Relaxed structures: TiTaO4

A uniaxial stress strained TiTaO4 along [100]. Positive strain is tensile. The atoms and the rest of the lattice relaxed, so that the only stress is the imposed one.

TiTaO4 (I-4m2), -2% uniaxial strain along [100], spin-polarized, relaxed in PBE (VASP):
{"group": "Imm2", "cell": {"a": 3.85, "b": 3.965, "c": 9.998}, "sites": [["O", "2a", 0, 0, 0.2026], ["O", "2a", 0, 0, 0.7988], ["O", "2b", 0, 0.5, 0.5389], ["O", "2b", 0, 0.5, 0.961], ["Ta", "2a", 0, 0, 0.9961], ["Ti", "2b", 0, 0.5, 0.7525]]}

TiTaO4 (I-4m2), -1% uniaxial strain along [100], spin-polarized, relaxed in PBE (VASP):
{"group": "Imm2", "cell": {"a": 3.889, "b": 3.955, "c": 9.927}, "sites": [["O", "2a", 0, 0, 0.2033], ["O", "2a", 0, 0, 0.7978], ["O", "2b", 0, 0.5, 0.5381], ["O", "2b", 0, 0.5, 0.9615], ["Ta", "2a", 0, 0, 0.9977], ["Ti", "2b", 0, 0.5, 0.7516]]}

TiTaO4 (I-4m2), +1% uniaxial strain along [100], spin-polarized, relaxed in PBE (VASP):
{"group": "Imm2", "cell": {"a": 3.9, "b": 3.967, "c": 9.874}, "sites": [["O", "2a", 0, 0, 0.2041], ["O", "2a", 0, 0, 0.7967], ["O", "2b", 0, 0.5, 0.5375], ["O", "2b", 0, 0.5, 0.9622], ["Ta", "2a", 0, 0, 0.9976], ["Ti", "2b", 0, 0.5, 0.7518]]}

TiTaO4 (I-4m2), +2% uniaxial strain along [100], spin-polarized, relaxed in PBE (VASP):
{"group": "Imm2", "cell": {"a": 3.89, "b": 4.007, "c": 9.779}, "sites": [["O", "2a", 0, 0, 0.2057], ["O", "2a", 0, 0, 0.794], ["O", "2b", 0, 0.5, 0.5365], ["O", "2b", 0, 0.5, 0.9639], ["Ta", "2a", 0, 0, 0.996], ["Ti", "2b", 0, 0.5, 0.7539]]}

TiTaO4 (I-4m2), +2% uniaxial strain along [100], other dimensions held, spin-polarized, relaxed in PBE (VASP):
{"group": "Imm2", "cell": {"a": 3.928, "b": 4.007, "c": 9.895}, "sites": [["O", "2a", 0, 0, 0.2037], ["O", "2a", 0, 0, 0.7975], ["O", "2b", 0, 0.5, 0.5369], ["O", "2b", 0, 0.5, 0.9623], ["Ta", "2a", 0, 0, 0.9975], ["Ti", "2b", 0, 0.5, 0.7521]]}
